Relaxed structures: Ta3CN2

Films of Ta3CN2 with (010) faces were cut to different thicknesses. Each has the bulk's composition, and bare surfaces. Indices refer to the conventional cell of the ordered crystal (Amm2). On the hexagonal axes of the simpler crystal in which C and N aren't told apart, (010) is of the type {10-10}. The in-plane lattice was held at the bulk's, and all atoms relaxed.

Ta3CN2 (Amm2), relaxed in PBE (VASP):
{"group": "Amm2", "cell": {"a": 2.937, "b": 9.232, "c": 5.22}, "sites": [["C", "2a", 0, 0, 0.3921], ["N", "4d", 0, 0.1958, 0.8072], ["Ta", "2a", 0, 0, 0.9923], ["Ta", "4e", 0.5, 0.1653, 0.5006]]}

The (010) surface of Ta3CN2 (Amm2), 4.6 Å film, relaxed in PBE (VASP):
6
Lattice="2.9367 0 0 0 5.2198 0 0 0 16.6152" pbc="T T F"
N 0 3.699 6.551
Ta 1.468 5.052 6.929
C 0 0.644 8.308
Ta 0 2.732 8.308
Ta 1.468 5.052 9.686
N 0 3.699 10.064

The (010) surface of Ta3CN2 (Amm2), 9.2 Å film, relaxed in PBE (VASP):
12
Lattice="2.9367 0 0 0 5.2198 0 0 0 21.2314" pbc="T T F"
N 0 3.681 6.483
Ta 1.468 4.94 6.925
C 0 0.604 8.277
Ta 0 2.699 8.316
Ta 1.468 0.062 9.843
N 0 3.674 10.115
N 0 1.064 11.116
Ta 1.468 2.672 11.388
Ta 0 0.089 12.916
C 0 3.213 12.954
Ta 1.468 2.33 14.306
N 0 1.071 14.749

The (010) surface of Ta3CN2 (Amm2), 13.8 Å film, relaxed in PBE (VASP):
18
Lattice="2.9367 0 0 0 5.2198 0 0 0 25.8475" pbc="T T F"
N 0 3.665 6.477
Ta 1.468 4.916 6.933
C 0 0.583 8.279
Ta 0 2.684 8.317
Ta 1.468 0.042 9.847
N 0 3.647 10.112
N 0 1.052 11.113
Ta 1.468 2.644 11.402
Ta 0 0.077 12.924
C 0 3.215 12.924
Ta 1.468 2.644 14.445
N 0 1.052 14.734
N 0 3.647 15.736
Ta 1.468 0.042 16.001
Ta 0 2.684 17.531
C 0 0.583 17.569
Ta 1.468 4.916 18.915
N 0 3.665 19.371

The (010) surface of Ta3CN2 (Amm2), 18.5 Å film, relaxed in PBE (VASP):
24
Lattice="2.9367 0 0 0 5.2198 0 0 0 30.4637" pbc="T T F"
N 0 3.657 6.478
Ta 1.468 4.909 6.93
C 0 0.577 8.278
Ta 0 2.677 8.318
Ta 1.468 0.035 9.846
N 0 3.639 10.112
N 0 1.045 11.112
Ta 1.468 2.636 11.403
Ta 0 0.064 12.92
C 0 3.2 12.927
Ta 1.468 2.632 14.454
N 0 1.028 14.727
N 0 3.638 15.736
Ta 1.468 0.022 16.01
C 0 0.59 17.536
Ta 0 2.674 17.543
Ta 1.468 0.026 19.061
N 0 3.655 19.352
N 0 1.029 20.351
Ta 1.468 2.644 20.618
Ta 0 0.067 22.146
C 0 3.187 22.185
Ta 1.468 2.299 23.533
N 0 1.047 23.986
